Crystal record: SnGe4Se2Te3 (I4mm)

The starting structure is that of GeTe (Fm-3m), with 2/5 of the Te replaced by Se and 1/5 of the Ge replaced by Sn in one ordered arrangement.

Method
PBE: plane-wave DFT (VASP), gave the structure
HSE06: hybrid DFT (VASP), at the PBE geometry
PET-OMat-S: machine-learned potential, relaxed for itself

Computing times, on virtual CPUs of a shared server
Method | k-points | One run
PBE (VASP) | 8×8×8 | 3.6 min on 8 CPUs
HSE06 (VASP) | 4×4×4 | 16 min on 8 CPUs
PET-OMat-S | n/a | under 1 s on 1 CPU
One run is the wall time to compute the 10-atom cell from scratch, at fixed geometry with those k-points, plus any analysis of its bands, orbitals and charges, which differs between methods.

A machine-learned potential finds that this structure, once disturbed, distorts and gains at least 24 meV per atom. The HSE06 k-mesh misses a band edge, which was reached by a step of 0.15 eV along the PBE bands. Spin-orbit coupling is left out of the properties listed below, though the crystal holds Te.

Structure
The crystal is tetragonal (I4mm). Its primitive cell in fractional coordinates:
a, b, c = 4.232, 4.232, 15.734 Å; α, β, γ = 97.73°, 82.27°, 90°
Ge 0.0074 0.9926 0.9851
Ge 0.5966 0.4034 0.8068
Ge 0.8146 0.1854 0.3709
Ge 0.4036 0.5964 0.1929
Se 0.0909 0.9091 0.8181
Se 0.8976 0.1024 0.2048
Sn 0.2051 0.7949 0.5898
Te 0.6872 0.3128 0.6256
Te 0.3024 0.6976 0.3953
Te 0.4947 0.5053 0.0106

Properties
Method | Band gap (eV) | Formation energy (eV/atom) | Volume per atom (Å³)
PBE | 0.33 | −0.131 | 27.66
HSE06 | 0.57 | n/a | n/a
PET-OMat-S | n/a | −0.140 | 27.50

In PBE the gap is indirect. Local-orbital LDA in the program CP2K disagrees on the volume per atom, giving 25.34 Å³.

Stability
At 0 K, PET-OMat-S finds it unstable, with imaginary vibration at the zone centre (down to 101i cm⁻¹).